Relaxed structures: GeSi5N8

Biaxial strain was applied to GeSi5N8 in the (0001) plane. Positive strain is tensile. Indices refer to the conventional cell of the ordered crystal (R-3m). On the cubic axes of the simpler crystal in which Si and Ge aren't told apart, (0001) is of the type {111}. The atoms and the rest of the lattice relaxed, so that the only stress is the imposed one.

GeSi5N8 (R-3m), relaxed in PBEsol (VASP):
{"group": "R-3m", "cell": {"a": 5.528, "c": 13.606}, "sites": [["Ge", "3b", 0, 0, 0.5], ["N", "6c", 0, 0, 0.2563], ["N", "18h", 0.0141, 0.507, 0.2559], ["Si", "6c", 0, 0, 0.1236], ["Si", "9e", 0, 0.5, 0]]}

GeSi5N8 (R-3m), -1.5% biaxial strain in the (0001) plane, relaxed in PBEsol (VASP):
{"group": "R-3m", "cell": {"a": 5.445, "c": 13.66}, "sites": [["Ge", "3b", 0, 0, 0.5], ["N", "6c", 0, 0, 0.2562], ["N", "18h", 0.0137, 0.5068, 0.2558], ["Si", "6c", 0, 0, 0.1242], ["Si", "9e", 0, 0.5, 0]]}

GeSi5N8 (R-3m), -0.75% biaxial strain in the (0001) plane, relaxed in PBEsol (VASP):
{"group": "R-3m", "cell": {"a": 5.487, "c": 13.633}, "sites": [["Ge", "3b", 0, 0, 0.5], ["N", "6c", 0, 0, 0.2563], ["N", "18h", 0.0139, 0.5069, 0.2559], ["Si", "6c", 0, 0, 0.1239], ["Si", "9e", 0, 0.5, 0]]}

GeSi5N8 (R-3m), +0.75% biaxial strain in the (0001) plane, relaxed in PBEsol (VASP):
{"group": "R-3m", "cell": {"a": 5.57, "c": 13.58}, "sites": [["Ge", "3b", 0, 0, 0.5], ["N", "6c", 0, 0, 0.2563], ["N", "18h", 0.0143, 0.5072, 0.2559], ["Si", "6c", 0, 0, 0.1234], ["Si", "9e", 0, 0.5, 0]]}

GeSi5N8 (R-3m), +1.5% biaxial strain in the (0001) plane, relaxed in PBEsol (VASP):
{"group": "R-3m", "cell": {"a": 5.611, "c": 13.555}, "sites": [["Ge", "3b", 0, 0, 0.5], ["N", "6c", 0, 0, 0.2563], ["N", "18h", 0.0145, 0.5073, 0.2559], ["Si", "6c", 0, 0, 0.1231], ["Si", "9e", 0, 0.5, 0]]}

GeSi5N8 (R-3m), +1.5% biaxial strain in the (0001) plane, other dimensions held, relaxed in PBEsol (VASP):
{"group": "R-3m", "cell": {"a": 5.611, "c": 13.606}, "sites": [["Ge", "3b", 0, 0, 0.5], ["N", "6c", 0, 0, 0.2564], ["N", "18h", 0.0146, 0.5073, 0.2559], ["Si", "6c", 0, 0, 0.1232], ["Si", "9e", 0, 0.5, 0]]}
